Computed properties of Mg2Ni3In (R-3m)

The starting structure is a calculated one from the Alexandria database (agm005693948).

Method
Structure relaxed by r2SCAN in our DFT code. Relaxed separately: PBEsol (our DFT code).

Computing times, on virtual CPUs of a shared AMD EPYC server
Method | k-points | One run
r2SCAN (our DFT code) | 9×9×9 | 46 s on 1 CPU
PBEsol (our DFT code) | 9×9×9 | 33 s on 1 CPU
mBEEF (VASP) | 9×9×9 | not given
r2SCAN+rVV10 (our DFT code) | 9×9×9 | 37 s on 1 CPU
HSE06 (our DFT code) | 7×7×7 | 43 s on 4 CPUs
PBEsol+DMFT (w2dynamics) | 10×10×10 | not given
One run is the wall time to compute the 6-atom cell from scratch, at fixed geometry with those k-points, plus any analysis of its bands, orbitals and charges, which differs between methods. DMFT's k-points and times are for primitive cells, which can have fewer atoms, and one run covers its bands and all the iterations of its loop.

The properties listed below are for a state with no moment on Ni. The plasma energy is the unscreened one, from the bands' slopes on the Fermi surface, which was sampled on a fine grid of its own, and not on the k-mesh. It is not the plasmon's energy, which is shifted by transitions between bands. Among metals that have been measured, Drude fits to optical data mostly come within 10% of such values for simple and noble metals. They are up to about 40% lower for transition metals and their compounds, and lower still for strongly correlated ones. The mean over directions is a root mean square. The resistivity is only the part that phonons cause in a perfect, ordered crystal, by the Boltzmann equation with harmonic phonons and no thermal expansion. In tests, half of 74 compounds measured 1.1 to 2 times r2SCAN's value, or 1.2 to 2.1 times PBEsol's, in part from their defects. A quarter measured more, carbides often several times as much, and a few about a third less than was computed. The mean over directions is the inverse of the mean conductivity, and is near a polycrystal's value.

Structure
Trigonal, R-3m (No. 166, hexagonal axes), with a = 5.046 Å, c = 12.269 Å
Mg 6c (0, 0, 0.3825)
Ni 9d (0, 1/2, 1/2)
In 3a (0, 0, 0)

Stability
At 0 K, r2SCAN finds no imaginary vibration in a supercell of 48 atoms.

Properties
Method | Formation energy (eV/atom) | Volume per atom (Å³) | Resistivity from phonons at 300 K (mean over directions), in μΩ cm | Drude plasma energy (mean over directions), in eV
r2SCAN | −0.128 | 15.03 | 20.6 | 3.64
PBEsol | −0.156 | 14.88 | 19.5 | 3.58

It has no band gap in r2SCAN, and the states at the Fermi level are mainly Ni d. It has none in HSE06 either. Dynamical mean-field theory (PBEsol+DMFT in w2dynamics; U = 8.5 eV and J = 0.93 eV on Ni d) describes the paramagnet at 600 K. Such results depend on U and J. The paramagnet is a Fermi liquid. It has a mass enhancement of 1.5 and no large unscreened d moment.